Relaxed structures: AsSeCl

Sheets with different numbers of (0001) layers were taken from layered AsSeCl, stacked as in the bulk. Indices refer to the conventional cell of the ordered crystal (P63mc). Each sheet stands free in vacuum, and its atoms and in-plane lattice relaxed.

AsSeCl (P63mc), relaxed in r2SCAN+D3(BJ) (our DFT code):
{"group": "P6_3mc", "cell": {"a": 3.702, "c": 12.123}, "sites": [["As", "2b", "1/3", "2/3", 0.0018], ["Cl", "2a", 0, 0, 0.3631], ["Se", "2b", "1/3", "2/3", 0.6211]]}

AsSeCl (P63mc), relaxed in rVV10 (our DFT code):
{"group": "P6_3mc", "cell": {"a": 3.782, "c": 11.972}, "sites": [["As", "2b", "1/3", "2/3", 0.0023], ["Cl", "2a", 0, 0, 0.3585], ["Se", "2b", "1/3", "2/3", 0.6252]]}

AsSeCl (P63mc), relaxed in r2SCAN+D4 (our DFT code):
{"group": "P6_3mc", "cell": {"a": 3.706, "c": 12.193}, "sites": [["As", "2b", "1/3", "2/3", 0.0018], ["Cl", "2a", 0, 0, 0.3638], ["Se", "2b", "1/3", "2/3", 0.6204]]}

A sheet of AsSeCl (P63mc), 1 layer, relaxed in r2SCAN+D3(BJ) (our DFT code):
3
Lattice="3.7075 0 0 -1.8537 3.2108 0 0 0 16.1926" pbc="T T F"
Se 0 2.141 6.54
As 1.854 1.07 7.997
Cl 0 0 9.627

A sheet of AsSeCl (P63mc), 1 layer, relaxed in rVV10 (our DFT code):
3
Lattice="3.7778 0 0 -1.8889 3.2717 0 0 0 16.1926" pbc="T T F"
Se 0 2.181 6.511
As 1.889 1.091 7.999
Cl 0 0 9.653

A sheet of AsSeCl (P63mc), 1 layer, relaxed in LDA (VASP):
3
Lattice="3.6582 0 0 -1.8291 3.1681 0 0 0 16.1926" pbc="T T F"
Se 0 2.112 6.546
As 1.829 1.056 8.011
Cl 0 0 9.606

A sheet of AsSeCl (P63mc), 1 layer, relaxed in r2SCAN+D4 (our DFT code):
3
Lattice="3.7098 0 0 -1.8549 3.2128 0 0 0 16.1926" pbc="T T F"
Se 0 2.142 6.541
As 1.855 1.071 7.997
Cl 0 0 9.626

A sheet of AsSeCl (P63mc), 2 layers, relaxed in r2SCAN+D3(BJ) (our DFT code):
6
Lattice="3.7075 0 0 -1.8537 3.2108 0 0 0 22.1788" pbc="T T F"
Se 0 2.141 6.459
As 1.854 1.07 7.914
Cl 0 0 9.544
Se 1.854 1.07 12.609
As 0 2.141 14.064
Cl 0 0 15.695

A sheet of AsSeCl (P63mc), 2 layers, relaxed in rVV10 (our DFT code):
6
Lattice="3.7829 0 0 -1.8914 3.2761 0 0 0 22.1788" pbc="T T F"
Se 0 2.184 6.466
As 1.891 1.092 7.948
Cl 0 0 9.608
Se 1.891 1.092 12.547
As 0 2.184 14.032
Cl 0 0 15.686

A sheet of AsSeCl (P63mc), 2 layers, relaxed in LDA (VASP):
6
Lattice="3.6628 0 0 -1.8314 3.1721 0 0 0 22.1788" pbc="T T F"
Se 0 2.115 6.581
As 1.831 1.057 8.042
Cl 0 0 9.646
Se 1.831 1.057 12.497
As 0 2.115 13.963
Cl 0 0 15.557

A sheet of AsSeCl (P63mc), 2 layers, relaxed in r2SCAN+D4 (our DFT code):
6
Lattice="3.7109 0 0 -1.8554 3.2137 0 0 0 22.1788" pbc="T T F"
Se 0 2.142 6.442
As 1.855 1.071 7.896
Cl 0 0 9.527
Se 1.855 1.071 12.627
As 0 2.142 14.082
Cl 0 0 15.711

A sheet of AsSeCl (P63mc), 3 layers, relaxed in r2SCAN+D3(BJ) (our DFT code):
9
Lattice="3.7091 0 0 -1.8546 3.2122 0 0 0 28.165" pbc="T T F"
Se 0 2.141 6.4
As 1.855 1.071 7.85
Cl 0 0 9.485
Se 1.855 1.071 12.531
As 0 2.141 13.982
Cl 0 0 15.621
Se 0 2.141 18.653
As 1.855 1.071 20.106
Cl 0 0 21.739

A sheet of AsSeCl (P63mc), 3 layers, relaxed in rVV10 (our DFT code):
9
Lattice="3.785 0 0 -1.8925 3.2779 0 0 0 28.165" pbc="T T F"
Se 0 2.185 6.424
As 1.893 1.093 7.9
Cl 0 0 9.564
Se 1.893 1.093 12.501
As 0 2.185 13.979
Cl 0 0 15.653
Se 0 2.185 18.574
As 1.893 1.093 20.056
Cl 0 0 21.715

A sheet of AsSeCl (P63mc), 3 layers, relaxed in LDA (VASP):
9
Lattice="3.6647 0 0 -1.8324 3.1738 0 0 0 28.165" pbc="T T F"
Se 0 2.116 6.616
As 1.832 1.058 8.073
Cl 0 0 9.678
Se 1.832 1.058 12.532
As 0 2.116 13.994
Cl 0 0 15.605
Se 0 2.116 18.449
As 1.832 1.058 19.912
Cl 0 0 21.508

A sheet of AsSeCl (P63mc), 3 layers, relaxed in r2SCAN+D4 (our DFT code):
9
Lattice="3.7136 0 0 -1.8568 3.2161 0 0 0 28.165" pbc="T T F"
Se 0 2.144 6.362
As 1.857 1.072 7.81
Cl 0 0 9.446
Se 1.857 1.072 12.532
As 0 2.144 13.982
Cl 0 0 15.622
Se 0 2.144 18.692
As 1.857 1.072 20.144
Cl 0 0 21.775

A sheet of AsSeCl (P63mc), 5 layers, relaxed in r2SCAN+D3(BJ) (our DFT code):
15
Lattice="3.7065 0 0 -1.8533 3.21 0 0 0 40.1374" pbc="T T F"
Se 0 2.14 6.273
As 1.853 1.07 7.717
Cl 0 0 9.363
Se 1.853 1.07 12.396
As 0 2.14 13.845
Cl 0 0 15.499
Se 0 2.14 18.514
As 1.853 1.07 19.962
Cl 0 0 21.617
Se 1.853 1.07 24.628
As 0 2.14 26.077
Cl 0 0 27.732
Se 0 2.14 30.745
As 1.853 1.07 32.198
Cl 0 0 33.837

A sheet of AsSeCl (P63mc), 5 layers, relaxed in rVV10 (our DFT code):
15
Lattice="3.7853 0 0 -1.8926 3.2782 0 0 0 40.1374" pbc="T T F"
Se 0 2.185 6.4
As 1.893 1.093 7.869
Cl 0 0 9.546
Se 1.893 1.093 12.446
As 0 2.185 13.921
Cl 0 0 15.61
Se 0 2.185 18.484
As 1.893 1.093 19.958
Cl 0 0 21.649
Se 1.893 1.093 24.521
As 0 2.185 25.996
Cl 0 0 27.686
Se 0 2.185 30.566
As 1.893 1.093 32.045
Cl 0 0 33.709

A sheet of AsSeCl (P63mc), 5 layers, relaxed in LDA (VASP):
15
Lattice="3.6648 0 0 -1.8324 3.1738 0 0 0 40.1374" pbc="T T F"
Se 0 2.116 6.713
As 1.832 1.058 8.165
Cl 0 0 9.776
Se 1.832 1.058 12.612
As 0 2.116 14.072
Cl 0 0 15.694
Se 0 2.116 18.512
As 1.832 1.058 19.972
Cl 0 0 21.597
Se 1.832 1.058 24.417
As 0 2.116 25.877
Cl 0 0 27.501
Se 0 2.116 30.323
As 1.832 1.058 31.785
Cl 0 0 33.386

A sheet of AsSeCl (P63mc), 5 layers, relaxed in r2SCAN+D4 (our DFT code):
15
Lattice="3.7125 0 0 -1.8562 3.2151 0 0 0 40.1374" pbc="T T F"
Se 0 2.143 6.249
As 1.856 1.072 7.691
Cl 0 0 9.335
Se 1.856 1.072 12.386
As 0 2.143 13.833
Cl 0 0 15.487
Se 0 2.143 18.513
As 1.856 1.072 19.959
Cl 0 0 21.613
Se 1.856 1.072 24.639
As 0 2.143 26.086
Cl 0 0 27.74
Se 0 2.143 30.778
As 1.856 1.072 32.228
Cl 0 0 33.865
